NbIr2Cu (P4/mmm)

NbIr2Cu was built from NbRh2Cu (P4/mmm) by replacing Rh by Ir.

We optimised the atoms and lattice with plane-wave r2SCAN in our DFT code, keeping the symmetry. We then ran RPA@r2SCAN (VASP) on the result. For comparison we relaxed it with the hybrid HSE06 (our DFT code) and PBEsol (our DFT code).

Computing times, on virtual CPUs of a shared AMD EPYC server
Method | k-points | One run
r2SCAN (our DFT code) | 9×9×10 | 35 s on 1 CPU
r2SCAN (GPAW) | 9×9×10 | not given
PBEsol (our DFT code) | 9×9×10 | 22 s on 1 CPU
OFR2 (VASP) | 9×9×10 | not given
MS2 (GPAW) | 9×9×10 | not given
HSE06 (our DFT code) | 7×7×8 | 46 s on 2 CPUs
RPA@r2SCAN (VASP) | n/a | not given
PBEsol+DMFT (w2dynamics) | 16×16×16 | not given
One run is the wall time to compute the 4-atom cell from scratch, at fixed geometry with those k-points, plus any analysis of its bands, orbitals and charges, which differs between methods. The RPA's time for a cell covers about twenty starts of its program, on the primitive cell and several k-meshes, which count as one run. DMFT's k-points and times are for primitive cells, which can have fewer atoms, and one run covers its bands and all the iterations of its loop.

The RPA's numerical error is about 5 meV per atom in a crystal with a clear gap and 15 in one without, or at times three times that, so it doesn't resolve smaller differences. The Fermi velocity is from interpolated bands, which at times puts it 10 to 20% too low. HSE06 tends to make a metal's bands too wide and its moments too large, so a GGA is often nearer to measurement. The density of states is a broadened average over interpolated bands, and can be 20% or more from the value at the Fermi level itself.

The crystal is tetragonal (P4/mmm). Its primitive cell in POSCAR format:
NbIr2Cu
1.0
3.983 0 0
0 3.983 0
0 0 3.6209
Cu Nb Ir
1 1 2
Direct
0.5 0.5 0
0 0 0
0 0.5 0.5
0.5 0 0.5

Property | r2SCAN | HSE06 | PBEsol | RPA@r2SCAN
Formation energy (eV/atom) | −0.387 | −0.430 | −0.334 | −0.357
Volume per atom (Å³) | 14.36 | 14.25 | 14.15 | n/a
Bulk modulus (GPa) | n/a | 279 | 282 | n/a
Density of states at E_F (states/eV per atom) | 0.23 | 0.17 | 0.26 | n/a
Shear modulus (GPa) | n/a | 125 | 125 | n/a
Debye temperature from elasticity (K) | n/a | 387 | 386 | n/a
Highest phonon at Γ (cm⁻¹) | 206 | 212 | 209 | n/a
Mean Fermi velocity (10⁵ m/s) | 5.5 | 7.0 | 5.0 | n/a

It has no band gap in r2SCAN, and the states at the Fermi level are mainly Nb d and Ir d. It has none in HSE06 either. The machine-learned potential SevenNet-0 disagrees on the shear modulus, giving 54 GPa. Dynamical mean-field theory (PBEsol+DMFT in w2dynamics; U = 9.4 eV and J = 0.98 eV on Cu d; U = 3 eV and J = 0.48 eV on Nb d) describes the paramagnet at 600 K. Such results depend on U and J. The paramagnet is a Fermi liquid. It has a mass enhancement of 1.0 and no large unscreened d moment.

At 0 K, r2SCAN finds no imaginary vibration at the zone centre.